Relaxed structures: RePd6Au2

Biaxial strain was applied to RePd6Au2 in the (010) plane. Positive strain is tensile. Indices refer to the conventional cell of the ordered crystal (C2/m). The atoms and the rest of the lattice relaxed, so that the only stress is the imposed one.

RePd6Au2 (C2/m), relaxed in r2SCAN (VASP):
{"group": "C2/m", "cell": {"a": 8.834, "b": 3.961, "c": 8.346, "beta": 108.8}, "sites": [["Au", "4i", 0.1641, 0.5, 0.2227], ["Pd", "4i", 0.0008, 0, 0.6761], ["Pd", "4i", 0.1633, 0.5, 0.5557], ["Pd", "4i", 0.1681, 0.5, 0.8958], ["Re", "2a", 0, 0, 0]]}

RePd6Au2 (C2/m), -0.5% biaxial strain in the (010) plane, relaxed in r2SCAN (VASP):
{"group": "C2/m", "cell": {"a": 8.79, "b": 3.988, "c": 8.304, "beta": 108.8}, "sites": [["Au", "4i", 0.1638, 0.5, 0.2228], ["Pd", "4i", 0.0008, 0, 0.676], ["Pd", "4i", 0.1634, 0.5, 0.5559], ["Pd", "4i", 0.1686, 0.5, 0.8956], ["Re", "2a", 0, 0, 0]]}

RePd6Au2 (C2/m), -0.5% biaxial strain in the (010) plane, relaxed in PBEsol (VASP):
{"group": "C2/m", "cell": {"a": 8.711, "b": 3.948, "c": 8.233, "beta": 108.73}, "sites": [["Au", "4i", 0.164, 0.5, 0.2229], ["Pd", "4i", 0.0009, 0, 0.6743], ["Pd", "4i", 0.1638, 0.5, 0.5558], ["Pd", "4i", 0.1683, 0.5, 0.8948], ["Re", "2a", 0, 0, 0]]}

RePd6Au2 (C2/m), +0.5% biaxial strain in the (010) plane, relaxed in r2SCAN (VASP):
{"group": "C2/m", "cell": {"a": 8.879, "b": 3.933, "c": 8.388, "beta": 108.8}, "sites": [["Au", "4i", 0.1645, 0.5, 0.2226], ["Pd", "4i", 0.0008, 0, 0.6763], ["Pd", "4i", 0.1632, 0.5, 0.5554], ["Pd", "4i", 0.1677, 0.5, 0.8959], ["Re", "2a", 0, 0, 0]]}

RePd6Au2 (C2/m), +0.5% biaxial strain in the (010) plane, relaxed in PBEsol (VASP):
{"group": "C2/m", "cell": {"a": 8.799, "b": 3.894, "c": 8.315, "beta": 108.73}, "sites": [["Au", "4i", 0.1644, 0.5, 0.2227], ["Pd", "4i", 0.0011, 0, 0.6745], ["Pd", "4i", 0.1636, 0.5, 0.5554], ["Pd", "4i", 0.1677, 0.5, 0.8951], ["Re", "2a", 0, 0, 0]]}

RePd6Au2 (C2/m), +1% biaxial strain in the (010) plane, relaxed in r2SCAN (VASP):
{"group": "C2/m", "cell": {"a": 8.923, "b": 3.905, "c": 8.429, "beta": 108.8}, "sites": [["Au", "4i", 0.1648, 0.5, 0.2225], ["Pd", "4i", 0.0008, 0, 0.6764], ["Pd", "4i", 0.163, 0.5, 0.5552], ["Pd", "4i", 0.1672, 0.5, 0.8961], ["Re", "2a", 0, 0, 0]]}

RePd6Au2 (C2/m), +1% biaxial strain in the (010) plane, relaxed in PBEsol (VASP):
{"group": "C2/m", "cell": {"a": 8.843, "b": 3.867, "c": 8.357, "beta": 108.73}, "sites": [["Au", "4i", 0.1647, 0.5, 0.2227], ["Pd", "4i", 0.0011, 0, 0.6747], ["Pd", "4i", 0.1635, 0.5, 0.5552], ["Pd", "4i", 0.1673, 0.5, 0.8952], ["Re", "2a", 0, 0, 0]]}

RePd6Au2 (C2/m), +1% biaxial strain in the (010) plane, other dimensions held, relaxed in r2SCAN (VASP):
{"group": "C2/m", "cell": {"a": 8.923, "b": 3.961, "c": 8.429, "beta": 108.8}, "sites": [["Au", "4i", 0.1642, 0.5, 0.2224], ["Pd", "4i", 0.0009, 0, 0.6775], ["Pd", "4i", 0.1629, 0.5, 0.5554], ["Pd", "4i", 0.1677, 0.5, 0.8964], ["Re", "2a", 0, 0, 0]]}

RePd6Au2 (C2/m), +1% biaxial strain in the (010) plane, other dimensions held, relaxed in PBEsol (VASP):
{"group": "C2/m", "cell": {"a": 8.843, "b": 3.921, "c": 8.357, "beta": 108.73}, "sites": [["Au", "4i", 0.1642, 0.5, 0.2225], ["Pd", "4i", 0.0011, 0, 0.6755], ["Pd", "4i", 0.1635, 0.5, 0.5554], ["Pd", "4i", 0.1678, 0.5, 0.8955], ["Re", "2a", 0, 0, 0]]}
